Relaxed structures: MgCdS2

Biaxial strain was applied to MgCdS2 in the (10-10) plane. Positive strain is tensile. The atoms and the rest of the lattice relaxed, so that the only stress is the imposed one.

MgCdS2 (P3m1), relaxed in MS1 (VASP):
{"group": "P3m1", "cell": {"a": 4.103, "c": 6.66}, "sites": [["Cd", "1c", "2/3", "1/3", 0.5024], ["Mg", "1b", "1/3", "2/3", 0.9957], ["S", "1b", "1/3", "2/3", 0.3649], ["S", "1c", "2/3", "1/3", 0.8866]]}

MgCdS2 (P3m1), -1% biaxial strain in the (10-10) plane, relaxed in HSE06 (our DFT code):
{"group": "Cm", "cell": {"a": 7.173, "b": 4.057, "c": 6.559, "beta": 90.01}, "sites": [["Cd", "2a", 0.1664, 0.5, 0.4998], ["Mg", "2a", 0.3333, 0, 0.0055], ["S", "2a", 0.164, 0.5, 0.1125], ["S", "2a", 0.3363, 0, 0.6327]]}

MgCdS2 (P3m1), -1% biaxial strain in the (10-10) plane, relaxed in PBEsol (Quantum ESPRESSO):
{"group": "Cm", "cell": {"a": 7.141, "b": 4.036, "c": 6.512, "beta": 90.02}, "sites": [["Cd", "2a", 0.1666, 0.5, 0.4996], ["Mg", "2a", 0.3331, 0, 0.0065], ["S", "2a", 0.1636, 0.5, 0.1127], ["S", "2a", 0.3367, 0, 0.6315]]}

MgCdS2 (P3m1), -1% biaxial strain in the (10-10) plane, relaxed in r2SCAN (our DFT code):
{"group": "Cm", "cell": {"a": 7.166, "b": 4.052, "c": 6.561, "beta": 90.01}, "sites": [["Cd", "2a", 0.1664, 0.5, 0.4993], ["Mg", "2a", 0.3333, 0, 0.0056], ["S", "2a", 0.1639, 0.5, 0.1124], ["S", "2a", 0.3364, 0, 0.6331]]}

MgCdS2 (P3m1), -1% biaxial strain in the (10-10) plane, relaxed in LDA (our DFT code):
{"group": "Cm", "cell": {"a": 7.058, "b": 3.989, "c": 6.441, "beta": 90.02}, "sites": [["Cd", "2a", 0.1666, 0.5, 0.4996], ["Mg", "2a", 0.3332, 0, 0.0064], ["S", "2a", 0.1636, 0.5, 0.1134], ["S", "2a", 0.3367, 0, 0.631]]}

MgCdS2 (P3m1), -1% biaxial strain in the (10-10) plane, relaxed in MS1 (VASP):
{"group": "Cm", "cell": {"a": 7.181, "b": 4.062, "c": 6.594, "beta": 90.03}, "sites": [["Cd", "2a", 0.1671, 0.5, 0.5013], ["Mg", "2a", 0.3327, 0, 0.9946], ["S", "2a", 0.1634, 0.5, 0.8879], ["S", "2a", 0.3367, 0, 0.3658]]}

MgCdS2 (P3m1), +1% biaxial strain in the (10-10) plane, relaxed in HSE06 (our DFT code):
{"group": "Cm", "cell": {"a": 7.024, "b": 4.139, "c": 6.692, "beta": 90.01}, "sites": [["Cd", "2a", 0.1669, 0.5, 0.5023], ["Mg", "2a", 0.3334, 0, 0.9969], ["S", "2a", 0.1693, 0.5, 0.8848], ["S", "2a", 0.3304, 0, 0.3656]]}

MgCdS2 (P3m1), +1% biaxial strain in the (10-10) plane, relaxed in PBEsol (Quantum ESPRESSO):
{"group": "Cm", "cell": {"a": 6.983, "b": 4.118, "c": 6.644, "beta": 90.01}, "sites": [["Cd", "2a", 0.3332, 0, 0.4974], ["Mg", "2a", 0.1665, 0.5, 0.0039], ["S", "2a", 0.17, 0.5, 0.6333], ["S", "2a", 0.3303, 0, 0.1158]]}

MgCdS2 (P3m1), +1% biaxial strain in the (10-10) plane, relaxed in r2SCAN (our DFT code):
{"group": "Cm", "cell": {"a": 7.013, "b": 4.134, "c": 6.694, "beta": 90.01}, "sites": [["Cd", "2a", 0.3331, 0, 0.4971], ["Mg", "2a", 0.1666, 0.5, 0.0032], ["S", "2a", 0.1698, 0.5, 0.6349], ["S", "2a", 0.3305, 0, 0.1151]]}

MgCdS2 (P3m1), +1% biaxial strain in the (10-10) plane, relaxed in LDA (our DFT code):
{"group": "Cm", "cell": {"a": 6.899, "b": 4.07, "c": 6.571, "beta": 90.03}, "sites": [["Cd", "2a", 0.3332, 0, 0.4973], ["Mg", "2a", 0.1665, 0.5, 0.0037], ["S", "2a", 0.1701, 0.5, 0.6327], ["S", "2a", 0.3302, 0, 0.1166]]}

MgCdS2 (P3m1), +1% biaxial strain in the (10-10) plane, relaxed in MS1 (VASP):
{"group": "Cm", "cell": {"a": 7.036, "b": 4.144, "c": 6.727, "beta": 90.01}, "sites": [["Cd", "2a", 0.3334, 0, 0.5033], ["Mg", "2a", 0.1663, 0.5, 0.9968], ["S", "2a", 0.1698, 0.5, 0.3641], ["S", "2a", 0.3304, 0, 0.8854]]}

MgCdS2 (P3m1), +2% biaxial strain in the (10-10) plane, relaxed in HSE06 (our DFT code):
{"group": "Cm", "cell": {"a": 6.953, "b": 4.18, "c": 6.758, "beta": 90.02}, "sites": [["Cd", "2a", 0.3328, 0, 0.4968], ["Mg", "2a", 0.1666, 0.5, 0.0021], ["S", "2a", 0.1726, 0.5, 0.6351], ["S", "2a", 0.328, 0, 0.1164]]}

MgCdS2 (P3m1), +2% biaxial strain in the (10-10) plane, relaxed in PBEsol (Quantum ESPRESSO):
{"group": "Cm", "cell": {"a": 6.906, "b": 4.158, "c": 6.71, "beta": 90.02}, "sites": [["Cd", "2a", 0.333, 0, 0.4964], ["Mg", "2a", 0.1665, 0.5, 0.0027], ["S", "2a", 0.1732, 0.5, 0.6341], ["S", "2a", 0.3273, 0, 0.1172]]}

MgCdS2 (P3m1), +2% biaxial strain in the (10-10) plane, relaxed in r2SCAN (our DFT code):
{"group": "Cm", "cell": {"a": 6.938, "b": 4.175, "c": 6.76, "beta": 90.01}, "sites": [["Cd", "2a", 0.1672, 0.5, 0.5038], ["Mg", "2a", 0.3334, 0, 0.9978], ["S", "2a", 0.1723, 0.5, 0.8836], ["S", "2a", 0.3271, 0, 0.3643]]}

MgCdS2 (P3m1), +2% biaxial strain in the (10-10) plane, relaxed in LDA (our DFT code):
{"group": "Cm", "cell": {"a": 6.821, "b": 4.11, "c": 6.636, "beta": 90.05}, "sites": [["Cd", "2a", 0.333, 0, 0.4963], ["Mg", "2a", 0.1664, 0.5, 0.0025], ["S", "2a", 0.1735, 0.5, 0.6335], ["S", "2a", 0.327, 0, 0.1181]]}

MgCdS2 (P3m1), +2% biaxial strain in the (10-10) plane, relaxed in MS1 (VASP):
{"group": "Cm", "cell": {"a": 6.967, "b": 4.185, "c": 6.793, "beta": 90.0}, "sites": [["Cd", "2a", 0.3332, 0, 0.5039], ["Mg", "2a", 0.1662, 0.5, 0.9979], ["S", "2a", 0.1727, 0.5, 0.3635], ["S", "2a", 0.3278, 0, 0.8843]]}

MgCdS2 (P3m1), +2% biaxial strain in the (10-10) plane, other dimensions held, relaxed in HSE06 (our DFT code):
{"group": "Cm", "cell": {"a": 7.098, "b": 4.18, "c": 6.758, "beta": 90.0}, "sites": [["Cd", "2a", 0.3331, 0, 0.5018], ["Mg", "2a", 0.1666, 0.5, 0.9972], ["S", "2a", 0.1694, 0.5, 0.3662], ["S", "2a", 0.3309, 0, 0.8844]]}

MgCdS2 (P3m1), +2% biaxial strain in the (10-10) plane, other dimensions held, relaxed in PBEsol (Quantum ESPRESSO):
{"group": "Cm", "cell": {"a": 7.061, "b": 4.158, "c": 6.71, "beta": 90.0}, "sites": [["Cd", "2a", 0.3332, 0, 0.5021], ["Mg", "2a", 0.1666, 0.5, 0.9964], ["S", "2a", 0.1695, 0.5, 0.3674], ["S", "2a", 0.3307, 0, 0.8837]]}

MgCdS2 (P3m1), +2% biaxial strain in the (10-10) plane, other dimensions held, relaxed in r2SCAN (our DFT code):
{"group": "Cm", "cell": {"a": 7.089, "b": 4.175, "c": 6.76, "beta": 90.0}, "sites": [["Cd", "2a", 0.333, 0, 0.5023], ["Mg", "2a", 0.1667, 0.5, 0.997], ["S", "2a", 0.1694, 0.5, 0.3657], ["S", "2a", 0.3309, 0, 0.8845]]}

MgCdS2 (P3m1), +2% biaxial strain in the (10-10) plane, other dimensions held, relaxed in LDA (our DFT code):
{"group": "Cm", "cell": {"a": 6.979, "b": 4.11, "c": 6.636, "beta": 90.0}, "sites": [["Cd", "2a", 0.1669, 0.5, 0.4979], ["Mg", "2a", 0.3334, 0, 0.0035], ["S", "2a", 0.1693, 0.5, 0.1172], ["S", "2a", 0.3305, 0, 0.6319]]}

MgCdS2 (P3m1), +2% biaxial strain in the (10-10) plane, other dimensions held, relaxed in MS1 (VASP):
{"group": "Cm", "cell": {"a": 7.107, "b": 4.185, "c": 6.793, "beta": 90.0}, "sites": [["Cd", "2a", 0.3337, 0, 0.5028], ["Mg", "2a", 0.1661, 0.5, 0.9971], ["S", "2a", 0.1698, 0.5, 0.3646], ["S", "2a", 0.3304, 0, 0.885]]}
